Computed properties of Mg2YSc3Pd6 (I4mm)

Mg2YSc3Pd6 was built from MgSc2Pd3 (P4/mmm) by replacing 25% of the Sc by Y in an ordered pattern.

Structure relaxed by r2SCAN in a DFT program. Relaxed separately: PBEsol and the machine-learned potential MACE-MPA-0.

Computing times, on virtual CPUs of a shared AMD EPYC server
Method | k-points | One run
r2SCAN | 7×7×7 | 2.6 min on 1 CPU
PBEsol | 7×7×7 | 92 s on 1 CPU
MACE-MPA-0 | n/a | under 1 s on 1 CPU
One run is the wall time to compute the 12-atom cell from scratch, at fixed geometry with those k-points, plus any analysis of its bands, orbitals and charges, which differs between methods.

The density of states is a broadened average over interpolated bands, and can be 20% or more from the value at the Fermi level itself.

The crystal is tetragonal, I4mm (No. 107), with a = 4.694 Å, c = 19.421 Å. Its sites are Mg 2a (0, 0, 0.9970), 2a (0, 0, 0.4996); Y 2a (0, 0, 0.1642); Sc 2a (0, 0, 0.6633), 2a (0, 0, 0.3388), 2a (0, 0, 0.8366); Pd 4b (0, 1/2, 0.2558), 4b (0, 1/2, 0.0761), 4b (0, 1/2, 0.4184).

Formation energy (eV/atom): r2SCAN gives −0.852, PBEsol gives −0.822, MACE-MPA-0 gives −0.841
Volume per atom (Å³): r2SCAN gives 17.83, PBEsol gives 17.43, MACE-MPA-0 gives 18.17
Bulk modulus (GPa): r2SCAN gives 107, PBEsol gives 110, MACE-MPA-0 gives 90
Density of states within 0.4 eV of E_F (states/eV per atom): r2SCAN gives 0.49, PBEsol gives 0.53
Shear modulus (GPa): r2SCAN gives 35, PBEsol gives 36, MACE-MPA-0 gives 32
Debye temperature from elasticity (K): r2SCAN gives 286, PBEsol gives 288, MACE-MPA-0 gives 272

It has no band gap in r2SCAN.

At 0 K, PBEsol finds no imaginary vibration at the zone centre. Its r2SCAN energy of mixing from MgSc2Pd3 and MgY2Pd3 in the P4/mmm structure is +11 meV/atom.